Relaxed structures: Ni2SSe

In Ni2SSe, every Ni atom was replaced by Fe, Cu or Pt. Each began in the structure of Ni2SSe, and the atoms and the lattice relaxed within its symmetry.

Ni2SSe (P-6m2), relaxed in PBEsol:
{"group": "P-6m2", "cell": {"a": 3.522, "c": 5.119}, "sites": [["Ni", "2h", "1/3", "2/3", 0.26], ["S", "1b", 0, 0, 0.5], ["Se", "1e", "2/3", "1/3", 0]]}

Fe2SSe (P-6m2), unstable to distortion according to a learned potential, relaxed in PBEsol:
{"group": "P-6m2", "cell": {"a": 3.365, "c": 5.18}, "sites": [["Fe", "2h", "1/3", "2/3", 0.2708], ["S", "1b", 0, 0, 0.5], ["Se", "1e", "2/3", "1/3", 0]]}

Cu2SSe (P-6m2), unstable to distortion according to a learned potential, relaxed in PBEsol:
{"group": "P-6m2", "cell": {"a": 3.665, "c": 5.247}, "sites": [["Cu", "2h", "1/3", "2/3", 0.2603], ["S", "1b", 0, 0, 0.5], ["Se", "1e", "2/3", "1/3", 0]]}

Pt2SSe (P-6m2), unstable to distortion according to a learned potential, relaxed in PBEsol:
{"group": "P-6m2", "cell": {"a": 3.812, "c": 5.496}, "sites": [["Pt", "2h", "1/3", "2/3", 0.255], ["S", "1b", 0, 0, 0.5], ["Se", "1e", "2/3", "1/3", 0]]}

Pt2SSe (P-6m2), held on the lattice of Ni2SSe, relaxed in PBEsol:
{"group": "P-6m2", "cell": {"a": 3.522, "c": 5.119}, "sites": [["Pt", "2h", "1/3", "2/3", 0.2551], ["S", "1b", 0, 0, 0.5], ["Se", "1e", "2/3", "1/3", 0]]}
